Orthorhombic Ni3Zn3GaBi from first principles

This crystal was built from Ni3Zn3GaSb (Amm2; itself made from Cu3Sn by substitution) by replacing Sb by Bi.

How was it computed?
PBEsol: plane-wave DFT (VASP), gave the structure
PET-OMat-S: machine-learned potential, relaxed for itself

Computing times, on virtual CPUs of a shared server
Method | k-points | One run
PBEsol (VASP) | 9×8×8 | 2.2 min on 2 CPUs
r2SCAN (VASP) | 9×8×8 | 4.1 min on 6 CPUs
PET-OMat-S | n/a | under 1 s on 1 CPU
One run is the wall time to compute the 8-atom cell from scratch, at fixed geometry with those k-points, plus any analysis of its bands, orbitals and charges, which differs between methods.

A machine-learned potential finds that this structure, once disturbed, distorts and gains at least 95 meV per atom. The density of states is a broadened average over interpolated bands, and can be 20% or more from the value at the Fermi level itself. The properties listed below are for a state with no moment on Ni.

Where are the atoms?
The crystal is orthorhombic, Amm2 (No. 38), with a = 4.090 Å, b = 5.498 Å, c = 10.300 Å. Its sites are Ni 4e (1/2, 0.252, 0.4236), 2a (0, 0, 0.8597); Zn 4d (0, 0.268, 0.0707), 2b (1/2, 0, 0.1144); Ga 2b (1/2, 0, 0.7170); Bi 2a (0, 0, 0.3202).

What does the calculation predict?
Method | Formation energy (eV/atom) | Volume per atom (Å³) | Density of states at E_F (states/eV per atom)
PBEsol | 0.019 | 14.48 | 0.48
PET-OMat-S | 0.028 | 15.42 | n/a

It has no band gap in PBEsol, and the states at the Fermi level are mainly Ni d. PBEsol in the program GPAW has no result, as it didn't converge within the allowed steps.

What is known of its stability?
At 0 K, PET-OMat-S finds almost no stiffness against one strain.